Relaxed structures: NiAs2

In NiAs2, every As atom was replaced by P or Sb. Each began in the structure of NiAs2, and the atoms and the lattice relaxed within its symmetry.

NiAs2 (Pnnm), relaxed in r2SCAN (VASP):
{"group": "Pnnm", "cell": {"a": 4.758, "b": 5.771, "c": 3.549}, "sites": [["As", "4g", 0.2044, 0.3701, 0], ["Ni", "2a", 0, 0, 0]]}

NiAs2 (Pnnm), relaxed in LDA (Quantum ESPRESSO):
{"group": "Pnnm", "cell": {"a": 4.688, "b": 5.716, "c": 3.512}, "sites": [["As", "4g", 0.207, 0.3675, 0], ["Ni", "2a", 0, 0, 0]]}

NiAs2 (Pnnm), relaxed in mBEEF (VASP):
{"group": "Pnnm", "cell": {"a": 4.696, "b": 5.719, "c": 3.532}, "sites": [["As", "4g", 0.2066, 0.3697, 0], ["Ni", "2a", 0, 0, 0]]}

NiP2 (Pnnm), relaxed in mBEEF (VASP):
{"group": "Pnnm", "cell": {"a": 4.319, "b": 5.404, "c": 3.452}, "sites": [["Ni", "2a", 0, 0, 0], ["P", "4g", 0.2008, 0.3804, 0]]}

NiSb2 (Pnnm), relaxed in r2SCAN (VASP):
{"group": "Pnnm", "cell": {"a": 5.183, "b": 6.307, "c": 3.874}, "sites": [["Ni", "2a", 0, 0, 0], ["Sb", "4g", 0.2203, 0.3595, 0]]}

NiSb2 (Pnnm), relaxed in LDA (Quantum ESPRESSO):
{"group": "Pnnm", "cell": {"a": 5.127, "b": 6.224, "c": 3.79}, "sites": [["Ni", "2a", 0, 0, 0], ["Sb", "4g", 0.2202, 0.3578, 0]]}

NiSb2 (Pnnm), relaxed in mBEEF (VASP):
{"group": "Pnnm", "cell": {"a": 5.091, "b": 6.254, "c": 3.852}, "sites": [["Ni", "2a", 0, 0, 0], ["Sb", "4g", 0.2227, 0.3582, 0]]}

NiP2 (Pnnm), held on the lattice of NiAs2, relaxed in r2SCAN (VASP):
{"group": "Pnnm", "cell": {"a": 4.758, "b": 5.771, "c": 3.549}, "sites": [["Ni", "2a", 0, 0, 0], ["P", "4g", 0.1896, 0.3836, 0]]}

NiP2 (Pnnm), held on the lattice of NiAs2, relaxed in PBEsol (VASP):
{"group": "Pnnm", "cell": {"a": 4.716, "b": 5.755, "c": 3.535}, "sites": [["Ni", "2a", 0, 0, 0], ["P", "4g", 0.1932, 0.3806, 0]]}

NiP2 (Pnnm), held on the lattice of NiAs2, relaxed in LDA (Quantum ESPRESSO):
{"group": "Pnnm", "cell": {"a": 4.688, "b": 5.716, "c": 3.512}, "sites": [["Ni", "2a", 0, 0, 0], ["P", "4g", 0.1945, 0.38, 0]]}

NiP2 (Pnnm), held on the lattice of NiAs2, relaxed in mBEEF (VASP):
{"group": "Pnnm", "cell": {"a": 4.694, "b": 5.72, "c": 3.533}, "sites": [["Ni", "2a", 0, 0, 0], ["P", "4g", 0.1905, 0.3847, 0]]}
